Computed properties of PtAg8 (I4/mmm)

The starting structure is a calculated one from the Alexandria database (agm003268298).

How was it computed?
Our DFT code relaxed the cell in r2SCAN, with our DFT code's soft PAW datasets, plane waves to 500 eV, Gaussian smearing of 0.1 eV. A copy was also relaxed with PBEsol (our DFT code) and the machine-learned potential PET-OMAD-S.

Computing times, on virtual CPUs of a shared AMD EPYC server
Method | k-points | One run
r2SCAN (our DFT code) | 9×9×9 | 77 s on 1 CPU
r2SCAN (VASP) | 9×9×9 | not given
PBEsol (our DFT code) | 9×9×9 | 54 s on 1 CPU
r2SCAN+SOC (our DFT code) | 9×9×9 | 56 s on 4 CPUs
HSE06 (our DFT code) | 9×9×9 | 62 s on 16 CPUs
HISS (our DFT code) | 9×9×9 | 53 s on 16 CPUs
PET-OMAD-S | n/a | under 1 s on 1 CPU
One run is the wall time to compute the 9-atom cell from scratch, at fixed geometry with those k-points, plus any analysis of its bands, orbitals and charges, which differs between methods.

The density of states is a broadened average over interpolated bands, and can be 20% or more from the value at the Fermi level itself.

Where are the atoms?
The crystal is tetragonal (I4/mmm). Its primitive cell in JSON:
{"lattice_angstrom": [[-4.3126, 4.3126, 2.0533], [4.3126, -4.3126, 2.0533], [4.3126, 4.3126, -2.0533]], "species": ["Ag", "Ag", "Ag", "Ag", "Ag", "Ag", "Ag", "Ag", "Pt"], "fractional": [[0.335, 0.335, 0.6699], [0.665, 0.665, 0.3301], [0.335, 0.665, 0.0], [0.665, 0.335, 0.0], [0.0, 0.3315, 0.3315], [0.0, 0.6685, 0.6685], [0.3315, 0.0, 0.3315], [0.6685, 0.0, 0.6685], [0.0, 0.0, 0.0]]}

What is known of its stability?
At 0 K, PBEsol finds no imaginary vibration at the zone centre.

What does the calculation predict?
Property | r2SCAN | PBEsol | PET-OMAD-S
Formation energy (eV/atom) | −0.019 | −0.003 | 0.002
Volume per atom (Å³) | 16.97 | 16.39 | 16.37
Bulk modulus (GPa) | n/a | 133 | 127
Density of states at E_F (states/eV per atom) | 0.24 | 0.25 | n/a
Highest phonon at Γ (cm⁻¹) | n/a | 166 | 166

It has no band gap in r2SCAN. It has none in HSE06 or HISS either.